Relaxed structures: Ag2ZnSiO4

In Ag2ZnSiO4, one Zn atom in 4 was replaced by As or Se. All runs used one cell of 32 atoms, in which the atoms and the lattice relaxed.

As substituting for Zn in Ag2ZnSiO4 (Pc), 1 in 4, relaxed in r2SCAN:
32
Lattice="5.6229 -5.3244 -0.2391 -5.6656 -5.3671 0.2818 5.907 0.0473 -7.2979" pbc="T T T"
Zn 8.626 -6.286 -7.357
O 6.789 -1.274 -7.023
O 6.795 -6.376 -6.697
O 4.331 -6.981 -5.822
O 4.393 -1.158 -5.753
Si 5.959 -1.565 -5.65
Si 5.915 -6.951 -5.455
Ag 2.834 -9.075 -5.422
Ag 3.267 -3.607 -5.436
O 6.143 -3.108 -5.201
O 0.832 -3.224 -4.97
O 0.977 -5.878 -4.235
O 6.19 -6.152 -4.064
Ag 3.236 -6.624 -3.768
Ag 3.169 -1.034 -3.79
As 0.143 -4.364 -3.695
Zn 5.764 -4.273 -3.672
O 2.95 -9.521 -3.213
O 3.797 -4.281 -3.231
O 1.266 -3.991 -2.364
Si 2.888 -3.725 -2.006
Si 2.51 -8.955 -1.78
O 0.863 -8.864 -1.765
O 3.088 -2.13 -1.781
Ag -0.162 -1.777 -1.762
O 3.127 -7.447 -1.565
Ag -0.231 -6.795 -1.56
O 3.116 -4.483 -0.584
O -2.587 -4.555 -0.275
Ag -0.18 -4.305 -0.059
Ag -0.219 -9.781 -0.01
Zn -2.877 -6.447 0.121

As substituting for Zn in Ag2ZnSiO4 (Pc), 1 in 4, relaxed in PBEsol:
32
Lattice="5.6137 -5.2876 -0.2479 -5.6839 -5.3586 0.2798 5.9204 0.0553 -7.2057" pbc="T T T"
Zn 8.607 -6.222 -7.24
O 6.782 -1.218 -6.99
O 6.75 -6.34 -6.681
O 4.303 -6.91 -5.725
O 4.403 -1.175 -5.662
Si 5.983 -1.578 -5.605
Si 5.907 -6.922 -5.401
Ag 2.872 -9.029 -5.308
Ag 3.215 -3.512 -5.322
O 6.194 -3.148 -5.218
O 0.805 -3.247 -4.932
O 0.988 -5.921 -4.152
O 6.247 -6.126 -4.008
Ag 3.167 -1.03 -3.762
Ag 3.232 -6.587 -3.735
Zn 5.736 -4.259 -3.667
As 0.104 -4.4 -3.624
O 3.789 -4.272 -3.194
O 3.045 -9.497 -3.148
O 1.252 -3.987 -2.285
Si 2.884 -3.694 -1.962
Si 2.507 -8.885 -1.756
O 0.852 -8.809 -1.798
O 3.083 -2.086 -1.766
Ag -0.194 -1.823 -1.768
O 3.103 -7.358 -1.563
Ag -0.281 -6.773 -1.587
O 3.14 -4.426 -0.519
O -2.608 -4.493 -0.2
Ag -0.233 -9.731 -0.057
Ag -0.232 -4.303 -0.114
Zn -2.906 -6.395 0.128

Se substituting for Zn in Ag2ZnSiO4 (Pc), 1 in 4, relaxed in r2SCAN:
32
Lattice="5.7409 -5.6822 -0.3253 -5.4575 -5.3965 -0.1007 5.6755 -0.4049 -6.9494" pbc="T T T"
Zn 8.62 -7.079 -7.252
Ag 6.087 -10.349 -6.959
O 6.703 -7.187 -6.774
O 6.48 -1.565 -6.713
O 4.231 -7.358 -5.793
Ag 8.46 -4.341 -5.704
Ag 3.054 -4.267 -5.468
O 4.084 -2.039 -5.547
Si 5.81 -7.472 -5.442
O 6.096 -3.816 -5.376
Si 5.714 -2.213 -5.392
O 6.145 -9.095 -5.025
O 6.267 -6.588 -4.166
O 0.75 -6.899 -4.144
Ag 2.972 -6.666 -3.929
Zn 5.811 -4.755 -3.69
Ag 3.094 -1.059 -3.689
O 3.392 -9.776 -3.6
O 3.938 -4.381 -3.322
Se -0.078 -4.168 -3.061
O 1.585 -4.619 -2.353
O 1.167 -9.565 -2.15
Si 2.778 -9.361 -2.142
Ag 0.151 -7.208 -2.009
Si 3.082 -3.99 -2.006
O 3.188 -7.82 -1.828
O 3.079 -2.392 -1.705
Ag -0.036 -1.951 -1.694
O 3.532 -4.825 -0.674
O -2.317 -4.686 -0.669
Zn -2.725 -6.59 -0.291
Ag -0.003 -4.556 -0.34

Se substituting for Zn in Ag2ZnSiO4 (Pc), 1 in 4, relaxed in PBEsol:
32
Lattice="5.7436 -5.6507 -0.3423 -5.4597 -5.3676 -0.0817 5.7014 -0.4033 -6.8894" pbc="T T T"
Zn 8.628 -7.015 -7.194
Ag 6.17 -10.259 -6.908
O 6.698 -7.115 -6.755
O 6.458 -1.537 -6.705
O 4.234 -7.307 -5.714
Ag 8.446 -4.308 -5.664
O 4.074 -2.056 -5.48
Si 5.827 -7.441 -5.399
Ag 3.047 -4.252 -5.389
Si 5.718 -2.197 -5.361
O 6.141 -3.801 -5.342
O 6.158 -9.068 -5.013
O 0.76 -6.832 -4.096
O 6.321 -6.574 -4.108
Ag 2.958 -6.645 -3.929
Zn 5.826 -4.752 -3.664
Ag 3.089 -1.059 -3.683
O 3.458 -9.752 -3.561
O 3.971 -4.354 -3.304
Se -0.078 -4.218 -3.003
O 1.631 -4.654 -2.339
O 1.188 -9.461 -2.139
Si 2.809 -9.28 -2.117
Ag 0.102 -7.144 -2.005
Si 3.103 -3.966 -1.985
O 3.238 -7.731 -1.839
O 3.08 -2.352 -1.708
Ag 0.004 -2.041 -1.698
O 3.583 -4.775 -0.633
O -2.318 -4.648 -0.609
Ag -0.023 -4.522 -0.355
Zn -2.757 -6.554 -0.259
